Relaxed structures: Pt2GeBi

Films of Pt2GeBi with (010) faces were cut to different thicknesses. Each has the bulk's composition, and bare surfaces. Indices refer to the conventional cell of the ordered crystal (Pbcm). The in-plane lattice was held at the bulk's, and all atoms relaxed.

Pt2GeBi (Pbcm), relaxed in PBEsol:
{"group": "Pbcm", "cell": {"a": 7.793, "b": 7.278, "c": 5.51}, "sites": [["Bi", "4d", 0.3777, 0.5883, 0.25], ["Ge", "4d", 0.1222, 0.0492, 0.25], ["Pt", "4c", 0.0797, 0.75, 0], ["Pt", "4c", 0.3196, 0.25, 0]]}

The (010) surface of Pt2GeBi (Pbcm), 3.6 Å film, relaxed in PBEsol:
8
Lattice="5.5103 0 0 0 7.7933 0 0 0 15.9229" pbc="T T F"
Ge 1.378 6.85 6.756
Bi 1.378 2.953 6.982
Pt 0 0.669 7.961
Pt 2.755 0.669 7.961
Pt 0 5.236 7.961
Pt 2.755 5.236 7.961
Bi 4.133 2.953 8.941
Ge 4.133 6.85 9.167

The (010) surface of Pt2GeBi (Pbcm), 7.3 Å film, relaxed in PBEsol:
16
Lattice="5.5103 0 0 0 7.7933 0 0 0 19.5618" pbc="T T F"
Bi 1.378 3.044 6.823
Ge 1.378 6.894 6.752
Pt 2.768 5.265 8.001
Pt 5.497 5.265 8.001
Pt 0.019 0.732 8.091
Pt 2.736 0.732 8.091
Bi 4.133 2.977 9.054
Ge 4.133 6.882 9.337
Ge 1.378 0.911 10.225
Bi 1.378 4.817 10.508
Pt 2.775 7.061 11.471
Pt 5.491 7.061 11.471
Pt 0.013 2.529 11.561
Pt 2.742 2.529 11.561
Bi 4.133 4.749 12.739
Ge 4.133 0.9 12.81

The (010) surface of Pt2GeBi (Pbcm), 10.9 Å film, relaxed in PBEsol:
24
Lattice="5.5103 0 0 0 7.7933 0 0 0 23.2007" pbc="T T F"
Ge 1.378 6.892 6.696
Bi 1.378 2.991 6.889
Pt 2.772 5.288 7.967
Pt 5.494 5.288 7.967
Pt 0.011 0.648 8.133
Pt 2.744 0.648 8.133
Bi 4.133 2.944 9.03
Ge 4.133 6.825 9.416
Ge 1.378 0.93 10.253
Bi 1.378 4.816 10.414
Pt 0 2.553 11.6
Pt 2.755 2.553 11.6
Pt 0 7.058 11.6
Pt 2.755 7.058 11.6
Bi 4.133 4.816 12.786
Ge 4.133 0.93 12.947
Ge 1.378 6.825 13.785
Bi 1.378 2.944 14.171
Pt 2.767 0.648 15.068
Pt 5.499 0.648 15.068
Pt 0.016 5.288 15.234
Pt 2.739 5.288 15.234
Bi 4.133 2.991 16.312
Ge 4.133 6.892 16.504
